Trigonal Mo3CrN4 from first principles

Mo3CrN4 was derived from Ti3CrN4 (R-3m; itself made from TiN by substitution) by replacing Ti by Hf, then replacing Hf by Mo.

How was it computed?
PBEsol: plane-wave DFT (VASP), gave the structure
SevenNet-l3i5: machine-learned potential, relaxed for itself
SCAN+rVV10: meta-GGA DFT (VASP), at the PBEsol geometry

Computing times, on virtual CPUs of a shared AMD EPYC server
Method | k-points | One run
PBEsol (VASP) | 13×13×13 | not given
SCAN+rVV10 (VASP) | 13×13×13 | not given
r2SCAN (VASP) | 13×13×13 | not given
SevenNet-l3i5 | n/a | under 1 s on 1 CPU
PBEsol+DMFT (w2dynamics) | 14×14×14 | 27 min on 8 CPUs
One run is the wall time to compute the 8-atom cell from scratch, at fixed geometry with those k-points, plus any analysis of its bands, orbitals and charges, which differs between methods. DMFT's k-points and times are for primitive cells, which can have fewer atoms, and one run covers its bands and all the iterations of its loop.

A machine-learned potential finds that this structure, once disturbed, distorts and gains at least 118 meV per atom. SCAN+rVV10 is the meta-GGA SCAN with nonlocal correlation for dispersion forces. The density of states is a broadened average over interpolated bands, and can be 20% or more from the value at the Fermi level itself. The spins were started parallel, and another order may lie lower.

What does the calculation predict?
Method | Formation energy (eV/atom) | Spin moment per atom (μB) | Volume per atom (Å³) | Density of states at E_F (states/eV per atom)
PBEsol | −0.384 | 0.33 | 9.52 | 0.65
SevenNet-l3i5 | −0.192 | n/a | 10.03 | n/a
SCAN+rVV10 | n/a | 0.36 | n/a | 0.48

It has no band gap in PBEsol, and the states at the Fermi level are mainly Mo d and Cr d. In Quantum ESPRESSO, PBEsol converged to another spin state. With 18×18×18 k-points in place of 13×13×13, PBEsol converged to another spin state. Dynamical mean-field theory (PBEsol+DMFT in w2dynamics; U = 5.7 eV and J = 0.7 eV on Cr d; U = 3.7 eV and J = 0.53 eV on Mo d; a static U of 6 eV on N p) describes the paramagnet at 600 K. Such results depend on U and J, and some true Mott insulators stay metals. The paramagnet is a metal whose carriers scatter off the localised d electrons of Cr, so no mass enhancement is given. It has unscreened d moments of up to 2.7 μB.

What is known of its stability?
At 0 K, SevenNet-l3i5 finds it unstable, with imaginary vibration at the zone centre (down to 222i cm⁻¹).

Where are the atoms?
data_Mo3CrN4
_symmetry_space_group_name_H-M 'R-3m'
_symmetry_Int_Tables_number 166
_cell_length_a 2.854
_cell_length_b 2.854
_cell_length_c 32.407
_cell_angle_alpha 90
_cell_angle_beta 90
_cell_angle_gamma 120
loop_
_atom_site_label
_atom_site_fract_x
_atom_site_fract_y
_atom_site_fract_z
N1 0 0 0.3768
N2 0 0 0.1303
Mo1 0 0 0
Mo2 0 0 0.2455
Cr1 0 0 0.5